TaVCdBr6 (Cm)

This crystal was modelled from V2CdBr6 (C2/m) by replacing 50% of the V by Ta in an ordered pattern.

How was it computed?
Structure relaxed by r2SCAN+D3(BJ) in the program VASP. Relaxed separately: rev-vdW-DF2 (VASP).

Computing times, on virtual CPUs of a shared Intel Xeon server
Method | k-points | One run
r2SCAN+D3(BJ) (VASP) | 9×9×4 | not given
r2SCAN+D3(BJ) (GPAW) | 9×9×4 | 23 min on 8 CPUs
rev-vdW-DF2 (VASP) | 9×9×4 | not given
MGGAC (VASP) | 9×9×4 | not given
HSE06+D3(BJ) (VASP) | 5×5×2 | not given
One run is the wall time to compute the 9-atom cell from scratch, at fixed geometry with those k-points, plus any analysis of its bands, orbitals and charges, which differs between methods.

A machine-learned potential finds that this structure, once disturbed, distorts and gains at least 6 meV per atom. r2SCAN+D3(BJ) tends to overstate a metal's moments. The formation energy's elemental references include the Br2 molecule. The density of states is a broadened average over interpolated bands, and can be 20% or more from the value at the Fermi level itself. The spins were started parallel, and another order may lie lower.

Where are the atoms?
The crystal is monoclinic (Cm). Its primitive cell in extended XYZ format, in Å:
9
Lattice="0 -3.6438 0 -7.263 1.8219 0.139 2.6815 0 -8.6747" pbc="T T T"
Ta -1.808 -1.822 -3.164
V -2.797 0 -5.349
Br -4.712 -1.822 -5.767
Br 0.19 0 -2.786
Br -0.953 -1.822 -5.604
Br -3.719 0 -2.954
Br -1.996 -1.822 -0.421
Br -2.564 0 -8.132
Cd -4.549 -1.822 -8.501

What does the calculation predict?
Property | r2SCAN+D3(BJ) | rev-vdW-DF2
Formation energy (eV/atom) | −1.056 | −0.918
Spin moment per atom (μB) | 0.07 | 0.05
Volume per atom (Å³) | 25.36 | 24.89
Density of states within 0.4 eV of E_F (states/eV per atom) | 0.13 | 0.38

It has no band gap in r2SCAN+D3(BJ), and the states at the Fermi level are mainly Ta d.